Pb5Hg5Se8Te2 (Cm)

This crystal was derived from Pb5Zn5Se8Te2 (Cm; itself made from Zn5Se4Te by substitution) by replacing Zn by Hg.

Structure relaxed by PBEsol in the program VASP. Also run on that structure: the hybrid HSE06 (VASP) and r2SCAN (GPAW).

Computing times, on virtual CPUs of a shared Intel Xeon server
Method | k-points | One run
PBEsol (VASP) | 5×2×5 | not given
r2SCAN (GPAW) | 5×2×5 | 3.1 h on 8 CPUs
HSE06 (VASP) | 3×1×3 | not given
One run is the wall time to compute the 20-atom cell from scratch, at fixed geometry with those k-points, plus any analysis of its bands, orbitals and charges, which differs between methods.

Spin-orbit coupling is left out of the properties listed below, though the crystal holds Hg, Pb and Te.

The crystal is monoclinic (Cm). Its primitive cell in extended XYZ format, in Å:
20
Lattice="0 4.3949 0 -2.1595 0 10.15 14.4759 -2.1975 -1.908" pbc="T T T"
Hg 10.833 0 5.061
Hg 0.494 2.197 7.919
Hg 7.585 2.197 2.517
Hg 13.255 2.197 2.632
Hg 2.314 2.197 3.777
Se 9.649 0 7.502
Se 12.308 2.197 5.315
Se 0.09 2.197 5.113
Se 1.979 0 7.69
Se 9.104 0 3.068
Se 11.798 2.197 0.516
Se 1.694 2.197 0.275
Se 3.714 0 3.528
Te 6.506 2.197 5.167
Te 6.625 2.197 -0.042
Pb 4.661 0 6.182
Pb 7.901 2.197 7.829
Pb 12.115 2.197 8.218
Pb 4.492 0 0.337
Pb 9.983 0 0.447

Property | Method and value
Band gap (eV) | PBEsol gives 0.58, HSE06 gives 1.19, r2SCAN gives 0.91
Formation energy (eV/atom) | PBEsol gives −0.215
Volume per atom (Å³) | PBEsol gives 31.38
Harmonic-mean electron mass (m_e) | PBEsol gives 0.222, r2SCAN gives 0.252
Harmonic-mean hole mass (m_e) | PBEsol gives 1.08, r2SCAN gives 1.23

In PBEsol the gap is indirect. mBJ in the program VASP has no result, as it failed a test of convergence. The machine-learned potential MACE-MPA-0 has no result, as it relaxes the crystal to another structure.